Relaxed structures: RbMo3Se3

Films of RbMo3Se3 were cut with (0001) or (10-10) faces. Each has the bulk's composition, and bare surfaces. The in-plane lattice was held at the bulk's, and all atoms relaxed.

RbMo3Se3 (P63/m), relaxed in r2SCAN:
{"group": "P6_3/m", "cell": {"a": 9.424, "c": 4.495}, "sites": [["Mo", "6h", 0.0277, 0.1734, 0.25], ["Rb", "2c", "1/3", "2/3", 0.25], ["Se", "6h", 0.0565, 0.3471, 0.75]]}

RbMo3Se3 (P63/m), relaxed in PBEsol:
{"group": "P6_3/m", "cell": {"a": 9.269, "c": 4.47}, "sites": [["Mo", "6h", 0.0276, 0.1764, 0.25], ["Rb", "2c", "1/3", "2/3", 0.25], ["Se", "6h", 0.0554, 0.3485, 0.75]]}

RbMo3Se3 (P63/m), relaxed in r2SCAN+D3(BJ):
{"group": "P6_3/m", "cell": {"a": 9.234, "c": 4.48}, "sites": [["Mo", "6h", 0.0284, 0.1769, 0.25], ["Rb", "2c", "1/3", "2/3", 0.25], ["Se", "6h", 0.0581, 0.3537, 0.75]]}

The (0001) surface of RbMo3Se3 (P63/m), 8.9 Å film, relaxed in r2SCAN:
28
Lattice="9.4242 0 0 -4.7121 8.1616 0 0 0 19.705" pbc="T T F"
Se 6.462 0.272 6.446
Se 1.717 2.43 6.446
Se 5.958 5.46 6.446
Mo -0.608 1.254 6.528
Mo 3.93 7.008 6.528
Mo -3.322 8.061 6.528
Rb 0 5.441 6.754
Rb 4.712 2.721 8.271
Mo 7.876 0.192 8.743
Mo 0.941 1.245 8.743
Mo 5.32 6.724 8.743
Se -1.187 2.793 8.751
Se 2.887 5.737 8.751
Se -1.7 7.793 8.751
Se 6.412 0.369 10.954
Mo -0.608 1.437 10.962
Se 1.825 2.424 10.954
Se 5.899 5.369 10.954
Mo 3.771 6.916 10.962
Mo -3.163 7.97 10.962
Rb 0 5.441 11.434
Rb 4.712 2.721 12.951
Mo 8.034 0.1 13.177
Mo 0.782 1.154 13.177
Mo 5.321 6.907 13.177
Se -1.246 2.702 13.259
Se 2.995 5.732 13.259
Se -1.749 7.89 13.259

The (0001) surface of RbMo3Se3 (P63/m), 8.9 Å film, relaxed in PBEsol:
28
Lattice="9.2685 0 0 -4.6343 8.0268 0 0 0 19.705" pbc="T T F"
Se 6.33 0.273 6.481
Mo -0.597 1.259 6.538
Se 1.706 2.409 6.481
Se 5.867 5.345 6.481
Mo 3.843 6.881 6.538
Mo -3.246 7.914 6.538
Rb 0 5.351 6.767
Rb 4.634 2.676 8.262
Mo 7.718 0.176 8.749
Mo 0.927 1.255 8.749
Se -1.194 2.749 8.75
Se 2.85 5.619 8.75
Mo 5.257 6.596 8.749
Se -1.657 7.686 8.75
Se 6.291 0.341 10.955
Mo -0.623 1.43 10.956
Se 1.784 2.408 10.955
Se 5.828 5.278 10.955
Mo 3.707 6.772 10.956
Mo -3.084 7.851 10.956
Rb 0 5.351 11.443
Rb 4.634 2.676 12.938
Mo 7.88 0.113 13.167
Mo 0.792 1.146 13.167
Se -1.233 2.681 13.224
Se 2.929 5.618 13.224
Mo 5.231 6.768 13.167
Se -1.696 7.754 13.224

The (10-10) surface of RbMo3Se3 (P63/m), 8.0 Å film, relaxed in r2SCAN:
14
Lattice="9.4242 0 0 0 4.495 0 0 0 18.594" pbc="T T F"
Se 3.594 3.371 6.48
Rb 9.411 3.371 6.799
Se 6.611 1.124 6.91
Mo 4.152 1.124 7.871
Mo 5.652 3.371 8.102
Se 1.706 1.124 8.827
Mo 3.213 3.371 9.077
Mo 6.211 1.124 9.517
Se 7.718 3.371 9.767
Mo 3.772 1.124 10.492
Mo 5.272 3.371 10.723
Se 2.813 3.371 11.684
Rb 0.013 1.124 11.795
Se 5.83 1.124 12.114

The (10-10) surface of RbMo3Se3 (P63/m), 8.0 Å film, relaxed in PBEsol:
14
Lattice="9.2685 0 0 0 4.4698 0 0 0 18.594" pbc="T T F"
Se 3.529 3.352 6.509
Rb 9.255 3.352 6.834
Se 6.505 1.117 6.934
Mo 4.072 1.117 7.87
Mo 5.576 3.352 8.1
Se 1.663 1.117 8.835
Mo 3.132 3.352 9.078
Mo 6.137 1.117 9.516
Se 7.606 3.352 9.759
Mo 3.693 1.117 10.494
Mo 5.197 3.352 10.724
Se 2.763 3.352 11.66
Rb 0.013 1.117 11.76
Se 5.739 1.117 12.085

The (10-10) surface of RbMo3Se3 (P63/m), 8.0 Å film, relaxed in r2SCAN+D3(BJ):
14
Lattice="9.2357 0 0 0 4.4801 0 0 0 18.594" pbc="T T F"
Se 3.501 3.36 6.481
Rb 9.232 3.36 6.747
Se 6.505 1.12 6.906
Mo 4.054 1.12 7.874
Mo 5.555 3.36 8.102
Se 1.613 1.12 8.837
Mo 3.117 3.36 9.08
Mo 6.118 1.12 9.514
Se 7.623 3.36 9.757
Mo 3.681 1.12 10.492
Mo 5.182 3.36 10.72
Se 2.731 3.36 11.688
Rb 0.004 1.12 11.847
Se 5.734 1.12 12.113
